Cs2TiCl4Br2 (C2/m)

This crystal was built from Cs2HfCl4Br2 (C2/m) by replacing Hf by Ti.

How was it computed?
Our DFT code relaxed the cell in r2SCAN, with our DFT code's soft PAW datasets, plane waves to 500 eV, Gaussian smearing of 0.02 eV. That geometry also served for the hybrid HSE06 (VASP). A copy was also relaxed with PBEsol (our DFT code).

Computing times, on virtual CPUs of a shared AMD EPYC server
Method | k-points | One run
r2SCAN (our DFT code) | 4×4×4 | 54 s on 1 CPU
PBEsol (our DFT code) | 4×4×4 | 29 s on 1 CPU
DD-RSH-CAM+SOC (our DFT code) | 2×2×2 | 3.1 min on 2 CPUs
HSE06 (VASP) | 2×2×2 | not given
One run is the wall time to compute the 9-atom cell from scratch, at fixed geometry with those k-points, plus any analysis of its bands, orbitals and charges, which differs between methods. One run of DD-RSH-CAM+SOC (our DFT code) leaves out the run for its permittivity.

The formation energy's elemental references include the Br2 molecule.

Where are the atoms?
data_Cs2TiCl4Br2
_symmetry_space_group_name_H-M 'C2/m'
_symmetry_Int_Tables_number 12
_cell_length_a 12.678
_cell_length_b 7.341
_cell_length_c 6.133
_cell_angle_alpha 90
_cell_angle_beta 90.45
_cell_angle_gamma 90
loop_
_atom_site_label
_atom_site_fract_x
_atom_site_fract_y
_atom_site_fract_z
Cl1 0.0761 0.2278 0.2198
Br1 0.1637 0 0.7659
Cs1 0.3373 0 0.2603
Ti1 0 0 0

What is known of its stability?
At 0 K, r2SCAN finds no imaginary vibration at the zone centre.

What does the calculation predict?
Property | r2SCAN | HSE06 | PBEsol
Band gap (eV) | 2.16 | 3.13 | 1.89
Formation energy (eV/atom) | −2.047 | n/a | −1.835
Volume per atom (Å³) | 31.71 | n/a | 30.32
Mean static permittivity | 7.8 | n/a | 8.9

In r2SCAN the gap is nearly direct; the valence edge is mainly Br p and Cl p; the conduction edge is mainly Ti d. The hybrid DD-RSH-CAM+SOC in our DFT code disagrees on the band gap, giving 4.80 eV. The hybrid HSE06 in our DFT code has no result, as its relaxation didn't settle in 14 steps.

What has been measured?
A sample of this composition has been made, with a cell that fits Fm-3m (Kong et al., 2020).